Relaxed structures: Ag2HgGeTe4

Films of Ag2HgGeTe4 with (100) faces were cut to different thicknesses. Each has the bulk's composition, and bare surfaces. Indices refer to the conventional cell of the ordered crystal (I-42m). The in-plane lattice was held at the bulk's, and all atoms relaxed.

The (100) surface of Ag2HgGeTe4 (I-42m), 6.3 Å film, relaxed in r2SCAN:
16
Lattice="12.7081 0 0 0 6.3761 0 0 0 19.1437" pbc="T T F"
Te 11.187 1.81 6.337
Te 1.522 4.566 6.337
Ge 0 3.188 7.796
Ag 10.37 0.063 8.139
Ag 2.338 6.314 8.139
Hg 6.354 3.188 9.051
Te 8.002 1.115 9.488
Te 4.706 5.261 9.488
Te 1.648 2.073 9.655
Te 11.06 4.303 9.655
Hg 0 0 10.093
Ag 4.016 3.126 11.005
Ag 8.692 3.251 11.005
Ge 6.354 0 11.348
Te 4.832 1.378 12.807
Te 7.876 4.998 12.807

The (100) surface of Ag2HgGeTe4 (I-42m), 6.3 Å film, relaxed in PBEsol:
16
Lattice="12.47 0 0 0 6.3328 0 0 0 19.1437" pbc="T T F"
Te 10.983 1.75 6.344
Te 1.487 4.583 6.344
Ge 0 3.166 7.803
Ag 10.162 0.072 8.176
Ag 2.308 6.261 8.176
Hg 6.235 3.166 9.069
Te 7.888 1.099 9.494
Te 4.582 5.234 9.494
Te 1.653 2.068 9.649
Te 10.817 4.265 9.649
Hg 0 0 10.075
Ag 3.927 3.094 10.968
Ag 8.543 3.238 10.968
Ge 6.235 0 11.341
Te 4.748 1.416 12.8
Te 7.722 4.916 12.8

The (100) surface of Ag2HgGeTe4 (I-42m), 9.5 Å film, relaxed in r2SCAN:
24
Lattice="12.7081 0 0 0 6.3761 0 0 0 22.3101" pbc="T T F"
Te 10.942 2.176 6.281
Te 1.766 4.2 6.281
Ge 0 3.188 7.807
Ag 10.56 0.213 7.935
Ag 2.148 6.163 7.935
Hg 6.354 3.188 9.194
Te 8.128 1.231 9.509
Te 1.522 1.78 9.526
Te 11.187 4.596 9.526
Te 4.58 5.145 9.509
Hg 0 0 11.155
Ge 6.354 0 11.155
Ag 3.386 3.188 11.155
Ag 9.322 3.188 11.155
Te 4.58 1.231 12.802
Te 11.187 1.78 12.784
Te 1.522 4.596 12.784
Te 8.128 5.145 12.802
Hg 6.354 3.188 13.116
Ag 2.148 0.213 14.375
Ag 10.56 6.163 14.375
Ge 0 3.188 14.504
Te 1.766 2.176 16.029
Te 10.942 4.2 16.029

The (100) surface of Ag2HgGeTe4 (I-42m), 9.5 Å film, relaxed in PBEsol:
24
Lattice="12.47 0 0 0 6.3328 0 0 0 22.3101" pbc="T T F"
Te 10.71 2.148 6.345
Te 1.76 4.185 6.345
Ge 0 3.166 7.871
Ag 10.337 0.227 8.017
Ag 2.133 6.106 8.017
Hg 6.235 3.166 9.249
Te 8.021 1.218 9.508
Te 4.449 5.114 9.508
Te 1.53 1.771 9.576
Te 10.94 4.561 9.576
Hg 0 0 11.155
Ge 6.235 0 11.155
Ag 3.395 3.166 11.155
Ag 9.075 3.166 11.155
Te 10.94 1.771 12.734
Te 1.53 4.561 12.734
Te 4.449 1.218 12.802
Te 8.021 5.114 12.802
Hg 6.235 3.166 13.061
Ag 2.133 0.227 14.293
Ag 10.337 6.106 14.293
Ge 0 3.166 14.439
Te 1.76 2.148 15.965
Te 10.71 4.185 15.965

The (100) surface of Ag2HgGeTe4 (I-42m), 12.7 Å film, relaxed in r2SCAN:
32
Lattice="12.7081 0 0 0 6.3761 0 0 0 25.4766" pbc="T T F"
Te 10.916 2.17 6.298
Te 1.793 4.206 6.298
Ge 0 3.188 7.774
Ag 10.522 0.213 7.969
Ag 2.186 6.163 7.969
Hg 6.354 3.188 9.255
Te 8.056 1.14 9.501
Te 1.499 1.801 9.528
Te 11.21 4.575 9.528
Te 4.652 5.236 9.501
Ag 9.426 3.023 11.038
Ag 3.282 3.353 11.038
Hg 0 0 11.093
Ge 6.354 0 11.24
Te 4.732 1.562 12.606
Te 7.976 4.814 12.606
Te 11.086 1.626 12.87
Te 1.622 4.75 12.87
Ge 0 3.188 14.237
Ag 3.072 0.165 14.439
Hg 6.354 3.188 14.383
Ag 9.636 6.211 14.439
Te 7.853 1.387 15.949
Te 4.855 4.989 15.949
Te 1.702 2.048 15.976
Te 11.006 4.328 15.976
Hg 0 0 16.221
Ag 4.168 2.975 17.508
Ag 8.54 3.401 17.508
Ge 6.354 0 17.702
Te 4.562 1.018 19.179
Te 8.147 5.358 19.179

The (100) surface of Ag2HgGeTe4 (I-42m), 12.7 Å film, relaxed in PBEsol:
32
Lattice="12.47 0 0 0 6.3328 0 0 0 25.4766" pbc="T T F"
Te 10.672 2.153 6.372
Te 1.798 4.18 6.372
Ge 0 3.166 7.847
Ag 10.296 0.233 8.056
Ag 2.173 6.1 8.056
Hg 6.235 3.166 9.328
Te 7.944 1.124 9.515
Te 4.526 5.209 9.515
Te 1.493 1.778 9.582
Te 10.977 4.555 9.582
Ag 9.2 3.021 11.039
Ag 3.27 3.312 11.039
Hg 0 0 11.153
Ge 6.235 0 11.262
Te 4.594 1.549 12.644
Te 7.876 4.784 12.644
Te 10.829 1.618 12.833
Te 1.641 4.715 12.833
Ge 0 3.166 14.215
Hg 6.235 3.166 14.323
Ag 2.965 0.146 14.438
Ag 9.505 6.187 14.438
Te 7.728 1.389 15.894
Te 4.742 4.944 15.894
Te 1.709 2.043 15.961
Te 10.761 4.29 15.961
Hg 0 0 16.149
Ag 4.062 2.934 17.421
Ag 8.408 3.399 17.421
Ge 6.235 0 17.63
Te 4.437 1.014 19.105
Te 8.033 5.319 19.105

The (100) surface of Ag2HgGeTe4 (I-42m), 15.8 Å film, relaxed in r2SCAN:
40
Lattice="12.7081 0 0 0 6.3761 0 0 0 28.643" pbc="T T F"
Te 10.889 2.225 6.3
Te 1.819 4.151 6.3
Ge 0 3.188 7.789
Ag 10.557 0.226 7.928
Ag 2.151 6.15 7.928
Hg 6.354 3.188 9.261
Te 8.076 1.15 9.483
Te 1.479 1.754 9.525
Te 11.229 4.622 9.525
Te 4.633 5.226 9.483
Ag 9.419 3.079 10.996
Ag 3.289 3.297 10.996
Hg 0 0 11.201
Ge 6.354 0 11.199
Te 4.754 1.545 12.609
Te 7.954 4.831 12.609
Te 11.093 1.735 12.841
Te 1.615 4.641 12.841
Ag 3.172 0 14.321
Ag 9.536 0 14.321
Ge 0 3.188 14.321
Hg 6.354 3.188 14.321
Te 1.615 1.735 15.802
Te 11.093 4.641 15.802
Te 7.954 1.545 16.034
Te 4.754 4.831 16.034
Hg 0 0 17.442
Ge 6.354 0 17.444
Ag 3.289 3.079 17.647
Ag 9.419 3.297 17.647
Te 11.229 1.754 19.118
Te 1.479 4.622 19.118
Te 4.633 1.15 19.16
Te 8.076 5.226 19.16
Hg 6.354 3.188 19.382
Ag 2.151 0.226 20.715
Ag 10.557 6.15 20.715
Ge 0 3.188 20.854
Te 1.819 2.225 22.343
Te 10.889 4.151 22.343

The (100) surface of Ag2HgGeTe4 (I-42m), 15.8 Å film, relaxed in PBEsol:
40
Lattice="12.47 0 0 0 6.3328 0 0 0 28.643" pbc="T T F"
Te 10.649 2.21 6.389
Te 1.821 4.123 6.389
Ge 0 3.166 7.88
Ag 10.332 0.246 8.029
Ag 2.138 6.086 8.029
Hg 6.235 3.166 9.355
Te 7.968 1.134 9.506
Te 4.501 5.199 9.506
Te 1.477 1.731 9.597
Te 10.993 4.602 9.597
Ag 9.19 3.071 11.015
Ag 3.28 3.262 11.015
Ge 6.235 0 11.224
Hg 0 0 11.265
Te 4.636 1.541 12.65
Te 7.834 4.792 12.65
Te 10.845 1.728 12.828
Te 1.625 4.605 12.828
Ag 3.094 0 14.321
Ag 9.376 0 14.321
Ge 0 3.166 14.321
Hg 6.235 3.166 14.321
Te 1.625 1.728 15.815
Te 10.845 4.605 15.815
Te 7.834 1.541 15.993
Te 4.636 4.792 15.993
Hg 0 0 17.378
Ge 6.235 0 17.419
Ag 3.28 3.071 17.628
Ag 9.19 3.262 17.628
Te 10.993 1.731 19.046
Te 1.477 4.602 19.046
Te 4.501 1.134 19.137
Te 7.968 5.199 19.137
Hg 6.235 3.166 19.288
Ag 2.138 0.246 20.614
Ag 10.332 6.086 20.614
Ge 0 3.166 20.763
Te 1.821 2.21 22.254
Te 10.649 4.123 22.254
